Crystal record: Mo4Rh3Pt (Fmm2)

Mo4Rh3Pt was modelled from Mo4Ir3Pt (Fmm2; itself made from MoIr by substitution) by replacing Ir by Rh.

Method
Structure relaxed by r2SCAN in our DFT code. Relaxed separately: PBEsol (our DFT code).

Computing times, on virtual CPUs of a shared AMD EPYC server
Method | k-points | One run
r2SCAN (our DFT code) | 8×8×8 | 1.7 min on 1 CPU
PBEsol (our DFT code) | 8×8×8 | 68 s on 1 CPU
v2-sregTM (VASP) | 8×8×8 | not given
LAK (VASP) | 8×8×8 | not given
HSE06 (our DFT code) | 7×7×7 | 2.1 min on 8 CPUs
One run is the wall time to compute the 8-atom cell from scratch, at fixed geometry with those k-points, plus any analysis of its bands, orbitals and charges, which differs between methods.

The resistivity is only the part that phonons cause in a perfect, ordered crystal, by the Boltzmann equation with harmonic phonons and no thermal expansion. In tests, half of 74 compounds measured 1.1 to 2 times r2SCAN's value, or 1.2 to 2.1 times PBEsol's, in part from their defects. A quarter measured more, carbides often several times as much, and a few about a third less than was computed. Spin-orbit coupling is left out, and can matter with Pt: in tests with Ta, W, Re, Ir and Pt, leaving it out put the resistivity 4 to 36% low. The mean over directions is the inverse of the mean conductivity, and is near a polycrystal's value.

Properties
Formation energy (eV/atom): r2SCAN gives −0.252, PBEsol gives −0.274
Volume per atom (Å³): r2SCAN gives 14.63, PBEsol gives 14.39
Resistivity from phonons at 300 K (mean over directions), in μΩ cm: r2SCAN gives 12.5, PBEsol gives 10.8
Bulk modulus (GPa): PBEsol gives 300

It has no band gap in r2SCAN, and the states at the Fermi level are mainly Mo d and Rh d. It has none in HSE06 either.

Stability
At 0 K, r2SCAN finds no imaginary vibration in a supercell of 64 atoms.

Structure
The crystal is orthorhombic (Fmm2). Its primitive cell in POSCAR format:
Mo4Rh3Pt
1.0
0 4.4221 4.8435
2.7321 0 4.8435
2.7321 4.4221 0
Mo Rh Pt
4 3 1
Direct
0.5418 0.0387 0.4582
0.9589 0.9589 0.5411
0.0387 0.5418 0.9613
0.4589 0.4589 0.0411
0.961 0.4611 0.5389
0.5388 0.5388 0.4612
0.4611 0.961 0.039
0.0408 0.0408 0.9592